Relaxed structures: Sc2Mn2O7

In Sc2Mn2O7, one Mn atom in 8 was replaced by Cr, Re or Bi. All runs used one cell of 44 atoms, in which the atoms and the lattice relaxed.

Sc2Mn2O7 (Fd-3m), spin-polarized, relaxed in HSE06:
{"group": "Fd-3m", "origin": 2, "cell": {"a": 9.552}, "sites": [["Mn", "16c", 0, 0, 0], ["O", "8b", 0.125, 0.125, 0.625], ["O", "48f", 0.0841, 0.375, 0.375], ["Sc", "16d", 0, 0, 0.5]]}

Sc2Mn2O7 (Fd-3m), spin-polarized, relaxed in r2SCANh:
{"group": "Fd-3m", "origin": 2, "cell": {"a": 9.551}, "sites": [["Mn", "16c", 0, 0, 0], ["O", "8b", 0.125, 0.125, 0.625], ["O", "48f", 0.0842, 0.375, 0.375], ["Sc", "16d", 0, 0, 0.5]]}

Cr substituting for Mn in Sc2Mn2O7 (Fd-3m), 1 in 8, spin-polarized, relaxed in HSE06:
{"group": "P2/m", "cell": {"a": 6.774, "b": 6.744, "c": 9.557, "beta": 90.07}, "sites": [["Cr", "1d", 0.5, 0, 0], ["Mn", "1a", 0, 0, 0], ["Mn", "1f", 0, 0.5, 0.5], ["Mn", "1h", 0.5, 0.5, 0.5], ["Mn", "4o", 0.2506, 0.2503, 0.7497], ["O", "2m", 0.2466, 0, 0.0868], ["O", "2m", 0.2493, 0, 0.6658], ["O", "2m", 0.2496, 0, 0.3757], ["O", "2n", 0.2498, 0.5, 0.4163], ["O", "2n", 0.2506, 0.5, 0.1246], ["O", "2n", 0.2526, 0.5, 0.8345], ["O", "4o", 0.0405, 0.291, 0.6253], ["O", "4o", 0.0429, 0.2104, 0.8755], ["O", "4o", 0.4588, 0.2065, 0.8738], ["O", "4o", 0.4591, 0.2905, 0.6248], ["Sc", "1b", 0, 0.5, 0], ["Sc", "1c", 0, 0, 0.5], ["Sc", "1e", 0.5, 0.5, 0], ["Sc", "1g", 0.5, 0, 0.5], ["Sc", "4o", 0.2467, 0.2492, 0.2499]]}

Cr substituting for Mn in Sc2Mn2O7 (Fd-3m), 1 in 8, spin-polarized, relaxed in PBEsol:
{"group": "P2/m", "cell": {"a": 6.755, "b": 6.74, "c": 9.542, "beta": 90.01}, "sites": [["Cr", "1d", 0.5, 0, 0], ["Mn", "1a", 0, 0, 0], ["Mn", "1f", 0, 0.5, 0.5], ["Mn", "1h", 0.5, 0.5, 0.5], ["Mn", "4o", 0.2505, 0.2503, 0.7499], ["O", "2m", 0.2478, 0, 0.0857], ["O", "2m", 0.2496, 0, 0.6648], ["O", "2m", 0.2499, 0, 0.3752], ["O", "2n", 0.2499, 0.5, 0.4151], ["O", "2n", 0.2504, 0.5, 0.1248], ["O", "2n", 0.2507, 0.5, 0.8354], ["O", "4o", 0.0393, 0.2899, 0.6252], ["O", "4o", 0.0407, 0.2109, 0.8751], ["O", "4o", 0.4591, 0.2091, 0.8742], ["O", "4o", 0.4601, 0.2897, 0.6248], ["Sc", "1b", 0, 0.5, 0], ["Sc", "1c", 0, 0, 0.5], ["Sc", "1e", 0.5, 0.5, 0], ["Sc", "1g", 0.5, 0, 0.5], ["Sc", "4o", 0.2472, 0.25, 0.2504]]}

Cr substituting for Mn in Sc2Mn2O7 (Fd-3m), 1 in 8, spin-polarized, relaxed in r2SCAN:
{"group": "P2/m", "cell": {"a": 6.793, "b": 6.76, "c": 9.582, "beta": 90.09}, "sites": [["Cr", "1d", 0.5, 0, 0], ["Mn", "1a", 0, 0, 0], ["Mn", "1f", 0, 0.5, 0.5], ["Mn", "1h", 0.5, 0.5, 0.5], ["Mn", "4o", 0.2507, 0.2503, 0.7498], ["O", "2m", 0.2464, 0, 0.0874], ["O", "2m", 0.2493, 0, 0.6655], ["O", "2m", 0.2496, 0, 0.3758], ["O", "2n", 0.2497, 0.5, 0.4161], ["O", "2n", 0.2507, 0.5, 0.1246], ["O", "2n", 0.2529, 0.5, 0.835], ["O", "4o", 0.0402, 0.2907, 0.6254], ["O", "4o", 0.0427, 0.2109, 0.8756], ["O", "4o", 0.4592, 0.2065, 0.8736], ["O", "4o", 0.4595, 0.2902, 0.6249], ["Sc", "1b", 0, 0.5, 0], ["Sc", "1c", 0, 0, 0.5], ["Sc", "1e", 0.5, 0.5, 0], ["Sc", "1g", 0.5, 0, 0.5], ["Sc", "4o", 0.2461, 0.2492, 0.25]]}

Cr substituting for Mn in Sc2Mn2O7 (Fd-3m), 1 in 8, spin-polarized, relaxed in r2SCAN+rVV10:
{"group": "P2/m", "cell": {"a": 6.777, "b": 6.746, "c": 9.561, "beta": 90.08}, "sites": [["Cr", "1d", 0.5, 0, 0], ["Mn", "1a", 0, 0, 0], ["Mn", "1f", 0, 0.5, 0.5], ["Mn", "1h", 0.5, 0.5, 0.5], ["Mn", "4o", 0.2506, 0.2503, 0.7498], ["O", "2m", 0.2465, 0, 0.0874], ["O", "2m", 0.2494, 0, 0.6654], ["O", "2m", 0.2496, 0, 0.3758], ["O", "2n", 0.2497, 0.5, 0.416], ["O", "2n", 0.2507, 0.5, 0.1246], ["O", "2n", 0.2527, 0.5, 0.8352], ["O", "4o", 0.0401, 0.2905, 0.6253], ["O", "4o", 0.0425, 0.211, 0.8756], ["O", "4o", 0.4594, 0.2068, 0.8736], ["O", "4o", 0.4597, 0.2901, 0.6249], ["Sc", "1b", 0, 0.5, 0], ["Sc", "1c", 0, 0, 0.5], ["Sc", "1e", 0.5, 0.5, 0], ["Sc", "1g", 0.5, 0, 0.5], ["Sc", "4o", 0.2464, 0.2492, 0.25]]}

Cr substituting for Mn in Sc2Mn2O7 (Fd-3m), 1 in 8, spin-polarized, relaxed in r2SCANh:
{"group": "P2/m", "cell": {"a": 6.775, "b": 6.743, "c": 9.557, "beta": 90.08}, "sites": [["Cr", "1d", 0.5, 0, 0], ["Mn", "1a", 0, 0, 0], ["Mn", "1f", 0, 0.5, 0.5], ["Mn", "1h", 0.5, 0.5, 0.5], ["Mn", "4o", 0.2506, 0.2503, 0.7498], ["O", "2m", 0.2464, 0, 0.087], ["O", "2m", 0.2494, 0, 0.6658], ["O", "2m", 0.2496, 0, 0.3758], ["O", "2n", 0.2497, 0.5, 0.4163], ["O", "2n", 0.2506, 0.5, 0.1246], ["O", "2n", 0.2527, 0.5, 0.8346], ["O", "4o", 0.0406, 0.291, 0.6253], ["O", "4o", 0.043, 0.2105, 0.8756], ["O", "4o", 0.459, 0.2065, 0.8737], ["O", "4o", 0.4591, 0.2905, 0.6249], ["Sc", "1b", 0, 0.5, 0], ["Sc", "1c", 0, 0, 0.5], ["Sc", "1e", 0.5, 0.5, 0], ["Sc", "1g", 0.5, 0, 0.5], ["Sc", "4o", 0.2466, 0.2492, 0.2499]]}

Re substituting for Mn in Sc2Mn2O7 (Fd-3m), 1 in 8, spin-polarized, relaxed in HSE06:
44
Lattice="-0.0004 -4.8112 -4.8112 0 -4.8069 4.8069 -9.6245 -0.0003 -0.0003" pbc="T T T"
O -9.6 -4.803 -4.802
O -6.788 -4.77 -4.769
Sc -8.29 -3.664 -3.663
Mn -6.039 -6.017 -3.59
Re -3.611 -3.615 -3.613
Sc -1.146 -5.979 -3.53
O -4.841 -4.862 -2.725
O -9.233 -7.206 -2.397
O -7.244 -5.215 -2.41
O -2.366 -4.505 -2.372
O -7.247 -2.395 -2.393
O -4.535 -2.377 -2.376
O -0.434 -2.394 -2.392
O -9.609 -4.806 -1.997
Sc -3.751 -6.087 -1.279
Sc -8.574 -1.27 -1.268
Mn -6.039 -8.399 -1.209
Sc -1.146 -8.338 -1.171
Mn -8.417 -6.003 -1.194
Mn -1.199 -3.618 -1.194
Mn -3.623 -1.209 -1.207
Sc -6.044 -3.509 -1.088
O -7.244 -7.218 -0.406
O -2.465 -2.469 -0.448
O -4.841 -7.533 -0.054
O -9.609 -6.805 0.003
O -7.624 -4.797 0.012
O -4.817 -4.796 0.012
O -1.959 -4.769 0.039
O -0.015 -2.778 0.009
O -4.825 -1.979 0.018
O -2.7 -0.041 -0.04
O -2.366 -7.181 0.303
O -7.237 -2.403 0.397
Sc -3.484 -3.674 1.134
Mn -1.199 -6.002 1.19
Mn -8.437 -3.601 1.207
Sc -6.044 -5.896 1.3
O -0.015 -4.799 2.03
O -2.465 -5.256 2.34
O -7.237 -4.411 2.405
O -5.247 -2.417 2.392
O -2.404 -2.424 2.385
O -4.825 -4.79 2.829

Re substituting for Mn in Sc2Mn2O7 (Fd-3m), 1 in 8, spin-polarized, relaxed in PBEsol:
44
Lattice="-0.0123 -4.8139 -4.8139 0 -4.7969 4.7969 -9.5956 -0.0122 -0.0122" pbc="T T T"
O -9.603 -4.799 -4.798
O -6.81 -4.792 -4.79
Sc -8.273 -3.662 -3.66
Re -3.583 -3.632 -3.63
Sc -1.114 -6.014 -3.527
O -4.754 -4.939 -2.851
O -9.227 -7.193 -2.395
O -7.178 -5.184 -2.396
O -2.359 -4.453 -2.382
O -7.218 -2.391 -2.39
O -4.435 -2.436 -2.434
O -0.414 -2.366 -2.364
O -9.571 -4.799 -2.016
Sc -3.772 -6.115 -1.316
Sc -8.546 -1.255 -1.254
Sc -1.114 -8.325 -1.215
Mn -8.381 -5.995 -1.197
Mn -1.202 -3.597 -1.187
Mn -3.626 -1.229 -1.227
Sc -6.118 -3.522 -1.039
O -7.178 -7.194 -0.386
O -2.454 -2.443 -0.408
O -4.754 -7.649 -0.141
O -4.863 -2.044 -0.051
O -9.571 -6.814 -0.001
O -7.604 -4.783 0.016
O -4.826 -4.835 -0.037
O -1.98 -4.776 0.022
O -0.042 -2.736 0.043
O -2.762 -0.037 -0.036
O -2.359 -7.18 0.346
O -7.252 -2.398 0.38
Sc -3.483 -3.69 1.108
Mn -1.202 -5.985 1.201
Mn -8.443 -3.588 1.21
Mn -6.016 -1.224 1.185
Sc -6.118 -5.838 1.276
O -0.042 -4.756 2.062
O -2.454 -5.206 2.355
O -7.252 -4.419 2.4
O -5.217 -2.444 2.354
O -2.395 -2.415 2.384
O -4.863 -4.85 2.754
Mn -6.016 -3.613 3.575

Re substituting for Mn in Sc2Mn2O7 (Fd-3m), 1 in 8, spin-polarized, relaxed in r2SCAN:
44
Lattice="-0.0035 -4.8222 -4.8222 0 -4.8165 4.8165 -9.645 -0.0034 -0.0034" pbc="T T T"
O -9.628 -4.814 -4.813
O -6.824 -4.792 -4.791
Sc -8.332 -3.663 -3.661
Mn -6.058 -6.034 -3.605
Re -3.617 -3.624 -3.623
Sc -1.151 -6.002 -3.547
O -4.849 -4.871 -2.74
O -9.257 -7.223 -2.405
O -7.258 -5.218 -2.415
O -2.375 -4.512 -2.382
O -7.26 -2.402 -2.4
O -4.544 -2.39 -2.388
O -0.419 -2.401 -2.399
O -9.631 -4.818 -2.009
Sc -3.756 -6.101 -1.283
Sc -8.569 -1.261 -1.259
Mn -6.058 -8.423 -1.216
Sc -1.151 -8.365 -1.185
Mn -8.436 -6.017 -1.199
Mn -1.198 -3.623 -1.195
Mn -3.633 -1.213 -1.212
Sc -6.063 -3.53 -1.1
O -7.258 -7.233 -0.4
O -2.466 -2.468 -0.442
O -4.849 -7.558 -0.053
O -9.631 -6.827 0
O -7.64 -4.809 0.009
O -4.829 -4.813 0.005
O -1.97 -4.782 0.036
O -0.017 -2.776 0.013
O -4.838 -1.995 0.015
O -2.709 -0.039 -0.038
O -2.375 -7.2 0.306
O -7.255 -2.411 0.39
Sc -3.501 -3.681 1.137
Mn -1.198 -6.013 1.195
Mn -8.457 -3.611 1.207
Sc -6.063 -5.918 1.288
O -0.017 -4.805 2.042
O -2.466 -5.26 2.35
O -7.255 -4.428 2.407
O -5.256 -2.421 2.397
O -2.411 -2.428 2.39
O -4.838 -4.803 2.823

Re substituting for Mn in Sc2Mn2O7 (Fd-3m), 1 in 8, spin-polarized, relaxed in r2SCAN+rVV10:
44
Lattice="0.0034 -4.804 -4.804 0 -4.8066 4.8066 -9.615 0.0035 0.0035" pbc="T T T"
O -9.597 -4.796 -4.794
O -6.81 -4.779 -4.778
Mn -6.031 -6.007 -3.584
Sc -1.154 -6.012 -3.57
Sc -8.351 -3.625 -3.624
Re -3.602 -3.6 -3.599
O -4.841 -4.837 -2.709
O -9.223 -7.2 -2.392
O -7.234 -5.194 -2.397
O -2.374 -4.501 -2.36
O -7.23 -2.391 -2.39
O -4.524 -2.368 -2.366
O -0.405 -2.404 -2.403
O -9.602 -4.8 -1.999
Mn -6.031 -8.392 -1.199
Sc -1.154 -8.378 -1.204
Sc -3.701 -6.057 -1.249
Mn -8.412 -5.997 -1.189
Mn -1.19 -3.613 -1.189
Sc -8.488 -1.228 -1.227
Mn -3.615 -1.198 -1.197
Sc -6.044 -3.543 -1.114
O -7.234 -7.206 -0.386
O -2.437 -2.441 -0.423
O -4.841 -7.518 -0.028
O -9.602 -6.807 0.008
O -7.611 -4.794 0.014
O -4.814 -4.794 0.015
O -1.974 -4.764 0.044
O -0.005 -2.771 0.011
O -4.809 -1.983 0.03
O -2.695 -0.029 -0.028
O -2.374 -7.168 0.307
O -7.223 -2.402 0.391
Mn -1.19 -5.997 1.195
Mn -8.423 -3.597 1.211
Sc -3.527 -3.647 1.161
Sc -6.044 -5.922 1.265
O -0.005 -4.798 2.037
O -2.437 -5.231 2.367
O -7.223 -4.417 2.406
O -5.23 -2.41 2.398
O -2.405 -2.42 2.388
O -4.809 -4.778 2.826

Re substituting for Mn in Sc2Mn2O7 (Fd-3m), 1 in 8, spin-polarized, relaxed in r2SCANh:
44
Lattice="0.0036 -4.8045 -4.8045 0 -4.8064 4.8064 -9.6164 0.0037 0.0037" pbc="T T T"
O -9.593 -4.795 -4.793
O -6.793 -4.769 -4.767
Mn -6.031 -6.006 -3.581
Sc -8.313 -3.642 -3.641
Re -3.604 -3.605 -3.603
Sc -1.151 -5.991 -3.548
O -4.839 -4.846 -2.713
O -9.221 -7.197 -2.389
O -7.234 -5.201 -2.399
O -2.366 -4.502 -2.364
O -7.236 -2.389 -2.388
O -4.529 -2.369 -2.368
O -0.42 -2.397 -2.396
O -9.598 -4.797 -1.99
Sc -3.723 -6.069 -1.261
Mn -6.031 -8.389 -1.199
Sc -1.151 -8.356 -1.183
Mn -8.41 -5.995 -1.187
Mn -1.192 -3.615 -1.19
Sc -8.531 -1.248 -1.246
Mn -3.617 -1.202 -1.201
Sc -6.041 -3.523 -1.099
O -7.234 -7.207 -0.394
O -2.451 -2.455 -0.438
O -4.839 -7.52 -0.038
O -9.598 -6.798 0.011
O -7.615 -4.791 0.017
O -4.812 -4.791 0.017
O -1.962 -4.765 0.043
O -0.01 -2.776 0.011
O -4.814 -1.975 0.028
O -2.695 -0.037 -0.036
O -2.366 -7.172 0.305
O -7.228 -2.399 0.399
Sc -3.505 -3.661 1.147
Mn -1.192 -5.998 1.192
Mn -8.426 -3.596 1.212
Sc -6.041 -5.907 1.285
O -0.01 -4.797 2.032
O -2.451 -5.246 2.352
O -7.228 -4.409 2.409
O -5.24 -2.412 2.396
O -2.403 -2.421 2.387
O -4.814 -4.78 2.833

Bi substituting for Mn in Sc2Mn2O7 (Fd-3m), 1 in 8, spin-polarized, relaxed in HSE06:
44
Lattice="-0.0101 -4.8652 -4.8627 0.0028 -4.8331 4.8305 -9.7034 -0.0073 -0.013" pbc="T T T"
O -6.853 -4.866 -4.859
Mn -6.081 -6.074 -3.628
Bi -3.447 -3.561 -3.554
Sc -0.989 -6.07 -3.422
O -4.889 -4.923 -2.767
O -9.277 -7.268 -2.403
O -7.228 -5.265 -2.4
O -7.407 -2.375 -2.374
O -2.273 -4.852 -2.235
O -9.576 -4.808 -1.989
Sc -3.807 -6.261 -1.394
Sc -6.172 -3.747 -1.3
Mn -6.089 -8.463 -1.228
Mn -8.415 -6.025 -1.189
Mn -1.172 -3.677 -1.212
Sc -8.343 -1.104 -1.025
O -2.668 -2.668 -0.773
O -7.262 -7.249 -0.384
O -4.847 -7.664 -0.139
O -4.877 -4.892 -0.059
O -2.681 -0.159 -0.101
O -9.7 -9.628 0.01
O -2.274 -7.084 -0.011
O -7.667 -4.779 -0.004
O -0.02 -2.704 -0.027
O -9.536 -6.684 0.082
O -4.815 -1.963 0.079
O -1.809 -4.609 0.193
O -7.314 -2.384 0.448
Sc -3.553 -3.615 0.92
Mn -1.183 -6.016 1.129
Sc -8.638 -8.25 1.155
Mn -8.523 -3.595 1.219
Sc -6.131 -5.905 1.302
O -0.014 -4.873 2.089
O -0.645 -7.448 2.191
O -2.421 -2.556 2.24
O -2.536 -5.375 2.294
O -7.316 -4.398 2.425
O -5.321 -2.436 2.394
O -4.787 -7.156 2.463
O -4.899 -4.794 2.845
Sc -1.355 -3.919 3.436
Mn -3.738 -6.06 3.584

Bi substituting for Mn in Sc2Mn2O7 (Fd-3m), 1 in 8, spin-polarized, relaxed in PBEsol:
44
Lattice="-0.0076 -4.8635 -4.8535 0.0008 -4.8257 4.8157 -9.6791 -0.0067 -0.0084" pbc="T T T"
O -6.837 -4.85 -4.833
Mn -6.057 -6.065 -3.615
Bi -3.377 -3.543 -3.503
Sc -0.98 -6.059 -3.409
O -4.876 -4.911 -2.742
O -9.264 -7.274 -2.387
O -7.204 -5.261 -2.391
O -7.415 -2.375 -2.36
O -2.251 -4.912 -2.166
O -9.53 -4.788 -1.997
Sc -3.811 -6.264 -1.399
Sc -6.153 -3.747 -1.31
Mn -6.06 -8.451 -1.213
Mn -8.389 -6.02 -1.186
Mn -1.161 -3.684 -1.206
Sc -8.307 -1.08 -1.011
O -2.713 -2.721 -0.853
O -7.234 -7.235 -0.367
O -4.822 -7.66 -0.136
O -4.874 -4.89 -0.054
O -0.015 -2.669 -0.063
O -2.63 -0.198 -0.087
O -9.671 -9.61 0.008
O -2.278 -7.003 -0.045
O -7.645 -4.765 -0.005
O -9.502 -6.671 0.092
O -4.793 -1.957 0.089
O -1.755 -4.528 0.256
O -7.291 -2.377 0.452
Sc -3.566 -3.603 0.918
Sc -8.622 -8.241 1.144
Mn -1.193 -6.005 1.106
Mn -8.501 -3.59 1.218
Sc -6.127 -5.896 1.296
O -0.778 -7.52 2.093
O -9.67 -4.918 2.1
O -2.416 -2.563 2.221
O -2.539 -5.36 2.282
O -7.292 -4.391 2.422
O -5.295 -2.447 2.375
O -4.803 -7.131 2.452
O -4.883 -4.782 2.837
Sc -1.348 -3.932 3.4
Mn -3.735 -6.044 3.577

Bi substituting for Mn in Sc2Mn2O7 (Fd-3m), 1 in 8, spin-polarized, relaxed in r2SCAN:
44
Lattice="-0.0105 -4.8757 -4.8707 0.0021 -4.8455 4.8404 -9.7251 -0.0083 -0.0127" pbc="T T T"
O -6.872 -4.873 -4.866
Mn -6.096 -6.084 -3.634
Bi -3.444 -3.564 -3.548
Sc -0.996 -6.08 -3.43
O -4.904 -4.928 -2.766
O -9.306 -7.293 -2.402
O -7.25 -5.273 -2.408
O -7.429 -2.382 -2.378
O -2.279 -4.881 -2.223
O -9.597 -4.821 -1.996
Sc -3.82 -6.275 -1.397
Sc -6.189 -3.748 -1.295
Mn -6.1 -8.481 -1.227
Mn -8.436 -6.042 -1.193
Mn -1.173 -3.687 -1.21
Sc -8.363 -1.099 -1.034
O -2.69 -2.689 -0.791
O -7.276 -7.264 -0.379
O -4.863 -7.675 -0.128
O -4.891 -4.905 -0.057
O -2.669 -0.171 -0.091
O -9.721 -9.649 0.011
O -2.281 -7.089 -0.022
O -7.685 -4.791 -0.006
O -0.021 -2.7 -0.035
O -9.556 -6.706 0.082
O -4.826 -1.967 0.083
O -1.804 -4.605 0.212
O -7.326 -2.393 0.444
Sc -3.569 -3.627 0.931
Mn -1.186 -6.033 1.129
Sc -8.655 -8.279 1.161
Mn -8.542 -3.606 1.221
Sc -6.147 -5.931 1.292
O -0.003 -4.9 2.103
O -0.664 -7.482 2.182
O -2.428 -2.565 2.241
O -2.541 -5.387 2.302
O -7.326 -4.411 2.427
O -5.33 -2.443 2.396
O -4.807 -7.165 2.471
O -4.899 -4.796 2.85
Sc -1.351 -3.925 3.44
Mn -3.746 -6.07 3.596

Bi substituting for Mn in Sc2Mn2O7 (Fd-3m), 1 in 8, spin-polarized, relaxed in r2SCAN+rVV10:
44
Lattice="-0.014 -4.858 -4.8561 0.0014 -4.8296 4.8277 -9.6986 -0.0125 -0.0154" pbc="T T T"
Mn -6.093 -6.059 -3.631
Bi -3.433 -3.534 -3.531
Sc -1.016 -6.067 -3.435
O -4.889 -4.901 -2.775
O -9.29 -7.276 -2.392
O -7.244 -5.24 -2.413
O -7.408 -2.378 -2.38
O -2.286 -4.864 -2.217
O -9.586 -4.816 -1.991
Sc -3.806 -6.247 -1.397
Sc -6.166 -3.715 -1.283
Mn -6.086 -8.453 -1.233
Mn -8.42 -6.025 -1.195
Mn -1.174 -3.672 -1.198
Sc -8.358 -1.101 -1.057
O -2.672 -2.666 -0.749
O -7.245 -7.232 -0.381
O -4.846 -7.651 -0.121
O -4.88 -4.894 -0.066
O -2.672 -0.16 -0.076
O -6.866 -9.682 -0.034
O -9.705 -9.624 0.009
O -2.254 -7.09 -0.042
O -7.671 -4.777 -0.011
O -0.03 -2.698 -0.024
O -9.522 -6.699 0.088
O -4.83 -1.97 0.071
O -1.814 -4.614 0.205
O -7.315 -2.386 0.432
Sc -3.577 -3.632 0.954
Mn -1.171 -6.019 1.137
Sc -8.616 -8.285 1.167
Mn -8.522 -3.599 1.214
Sc -6.143 -5.934 1.258
O -9.7 -4.893 2.083
O -0.623 -7.438 2.21
O -2.426 -2.559 2.231
O -2.526 -5.374 2.306
O -7.303 -4.405 2.411
O -5.316 -2.428 2.386
O -4.809 -7.142 2.465
O -4.869 -4.771 2.833
Sc -1.347 -3.894 3.446
Mn -3.732 -6.051 3.591
